Crystal record: La2Zn2Al3 (Cmcm)

The starting structure is a calculated one from the Alexandria database (agm005554287).

We optimised the atoms and lattice with plane-wave r2SCAN in our DFT code, keeping the symmetry. For comparison we relaxed it with PBEsol (VASP), the machine-learned potential SevenNet-0 and the hybrid HSEsol (our DFT code).

Computing times, on virtual CPUs of a shared Intel Xeon server
Method | k-points | One run
r2SCAN (our DFT code) | 7×5×7 | 91 s on 2 CPUs
r2SCAN (VASP) | 7×5×7 | not given
PBEsol (VASP) | 7×5×7 | not given
mBEEF (VASP) | 7×5×7 | not given
r2SCAN+SOC (our DFT code) | 7×5×7 | 61 s on 8 CPUs
HSEsol (our DFT code) | 7×5×7 | 75 s on 12 CPUs
HSE06 (our DFT code) | 7×5×7 | 71 s on 12 CPUs
SevenNet-0 | n/a | under 1 s on 1 CPU
One run is the wall time to compute the 14-atom cell from scratch, at fixed geometry with those k-points, plus any analysis of its bands, orbitals and charges, which differs between methods.

HSEsol tends to make a metal's bands too wide and its moments too large, so a GGA is often nearer to measurement. HSEsol is HSE06's screened hybrid on PBEsol in place of PBE. The density of states is a broadened average over interpolated bands, and can be 20% or more from the value at the Fermi level itself. The k-mesh alone can make changes of about 3% in the density of states, so its trend here is hardly resolved.

Property | Method and value
Formation energy (eV/atom) | r2SCAN gives −0.443, PBEsol gives −0.382, SevenNet-0 gives −0.438
Bulk modulus (GPa) | SevenNet-0 gives 59, HSEsol gives 69
Density of states within 0.4 eV of E_F (states/eV per atom) | r2SCAN gives 0.52, PBEsol gives 0.61, HSEsol gives 0.42
Shear modulus (GPa) | SevenNet-0 gives 18, HSEsol gives 50

At 0 K, LDA in our DFT code finds no imaginary vibration at the zone centre.

The crystal is orthorhombic (Cmcm). Its primitive cell in extended XYZ format, in Å:
14
Lattice="4.5841 0 0 0 0 7.1815 2.292 -9.7574 0" pbc="T T T"
Al 2.292 -5.431 5.386
Al 4.584 -4.326 1.795
Al 2.292 -1.174 4.113
Al 4.584 -8.583 3.068
Al 4.584 -8.583 0.523
Al 2.292 -1.174 6.659
Zn 2.292 -3.543 0.499
Zn 4.584 -6.215 6.683
Zn 4.584 -6.215 4.09
Zn 2.292 -3.543 3.092
La 2.292 -8.783 5.386
La 4.584 -0.975 1.795
La 4.584 -3.192 5.386
La 2.292 -6.565 1.795